Relaxed structures: In2GaP2As

In In2GaP2As, every In atom was replaced by Al or Sb. Each began in the structure of In2GaP2As, and the atoms and the lattice relaxed within its symmetry.

In2GaP2As (I4mm), unstable to distortion according to a learned potential, relaxed in PBEsol (VASP):
{"group": "I4mm", "cell": {"a": 3.844, "c": 16.2}, "sites": [["As", "2a", 0, 0, 0.4941], ["Ga", "2a", 0, 0, 0.3283], ["In", "2a", 0, 0, 0.0009], ["In", "2a", 0, 0, 0.6702], ["P", "2a", 0, 0, 0.1722], ["P", "2a", 0, 0, 0.8342]]}

In2GaP2As (I4mm), unstable to distortion according to a learned potential, relaxed in OFR2 (VASP):
{"group": "I4mm", "cell": {"a": 3.848, "c": 16.241}, "sites": [["As", "2a", 0, 0, 0.4945], ["Ga", "2a", 0, 0, 0.329], ["In", "2a", 0, 0, 0.0002], ["In", "2a", 0, 0, 0.6699], ["P", "2a", 0, 0, 0.1725], ["P", "2a", 0, 0, 0.8339]]}

In2GaP2As (I4mm), unstable to distortion according to a learned potential, relaxed in revTPSS (VASP):
{"group": "I4mm", "cell": {"a": 3.852, "c": 16.257}, "sites": [["As", "2a", 0, 0, 0.4933], ["Ga", "2a", 0, 0, 0.3285], ["In", "2a", 0, 0, 0.0015], ["In", "2a", 0, 0, 0.6698], ["P", "2a", 0, 0, 0.1727], ["P", "2a", 0, 0, 0.8342]]}

In2GaP2As (I4mm), unstable to distortion according to a learned potential, relaxed in LDA (SIESTA):
{"group": "I4mm", "cell": {"a": 3.835, "c": 16.148}, "sites": [["As", "2a", 0, 0, 0.4947], ["Ga", "2a", 0, 0, 0.3285], ["In", "2a", 0, 0, 0.0007], ["In", "2a", 0, 0, 0.6701], ["P", "2a", 0, 0, 0.1719], ["P", "2a", 0, 0, 0.8341]]}

Al2GaP2As (I4mm), relaxed in PBEsol (VASP):
{"group": "I4mm", "cell": {"a": 3.623, "c": 15.414}, "sites": [["Al", "2a", 0, 0, 0.6732], ["Al", "2a", 0, 0, 0.9974], ["As", "2a", 0, 0, 0.5051], ["Ga", "2a", 0, 0, 0.3277], ["P", "2a", 0, 0, 0.1622], ["P", "2a", 0, 0, 0.8344]]}

Al2GaP2As (I4mm), relaxed in OFR2 (VASP):
{"group": "I4mm", "cell": {"a": 3.627, "c": 15.448}, "sites": [["Al", "2a", 0, 0, 0.6724], ["Al", "2a", 0, 0, 0.9979], ["As", "2a", 0, 0, 0.5046], ["Ga", "2a", 0, 0, 0.3285], ["P", "2a", 0, 0, 0.1627], ["P", "2a", 0, 0, 0.8339]]}

Al2GaP2As (I4mm), relaxed in revTPSS (VASP):
{"group": "I4mm", "cell": {"a": 3.624, "c": 15.442}, "sites": [["Al", "2a", 0, 0, 0.6734], ["Al", "2a", 0, 0, 0.9971], ["As", "2a", 0, 0, 0.5054], ["Ga", "2a", 0, 0, 0.3277], ["P", "2a", 0, 0, 0.162], ["P", "2a", 0, 0, 0.8343]]}

Al2GaP2As (I4mm), relaxed in LDA (SIESTA):
{"group": "I4mm", "cell": {"a": 3.611, "c": 15.345}, "sites": [["Al", "2a", 0, 0, 0.6729], ["Al", "2a", 0, 0, 0.9974], ["As", "2a", 0, 0, 0.5047], ["Ga", "2a", 0, 0, 0.3282], ["P", "2a", 0, 0, 0.1625], ["P", "2a", 0, 0, 0.8343]]}

Sb2GaP2As (I4mm), unstable to distortion according to a learned potential, relaxed in PBEsol (VASP):
{"group": "I4mm", "cell": {"a": 3.845, "c": 17.391}, "sites": [["As", "2a", 0, 0, 0.4864], ["Ga", "2a", 0, 0, 0.3357], ["P", "2a", 0, 0, 0.1619], ["P", "2a", 0, 0, 0.8243], ["Sb", "2a", 0, 0, 0.0135], ["Sb", "2a", 0, 0, 0.6783]]}

Sb2GaP2As (I4mm), unstable to distortion according to a learned potential, relaxed in OFR2 (VASP):
{"group": "I4mm", "cell": {"a": 3.851, "c": 17.532}, "sites": [["As", "2a", 0, 0, 0.4863], ["Ga", "2a", 0, 0, 0.3374], ["P", "2a", 0, 0, 0.1604], ["P", "2a", 0, 0, 0.8231], ["Sb", "2a", 0, 0, 0.014], ["Sb", "2a", 0, 0, 0.6788]]}

Sb2GaP2As (I4mm), unstable to distortion according to a learned potential, relaxed in revTPSS (VASP):
{"group": "I4mm", "cell": {"a": 3.852, "c": 17.447}, "sites": [["As", "2a", 0, 0, 0.4861], ["Ga", "2a", 0, 0, 0.335], ["P", "2a", 0, 0, 0.1622], ["P", "2a", 0, 0, 0.8238], ["Sb", "2a", 0, 0, 0.0146], ["Sb", "2a", 0, 0, 0.6784]]}

Sb2GaP2As (I4mm), unstable to distortion according to a learned potential, relaxed in LDA (SIESTA):
{"group": "I4mm", "cell": {"a": 3.851, "c": 17.256}, "sites": [["As", "2a", 0, 0, 0.4863], ["Ga", "2a", 0, 0, 0.3351], ["P", "2a", 0, 0, 0.1631], ["P", "2a", 0, 0, 0.825], ["Sb", "2a", 0, 0, 0.0128], ["Sb", "2a", 0, 0, 0.6776]]}
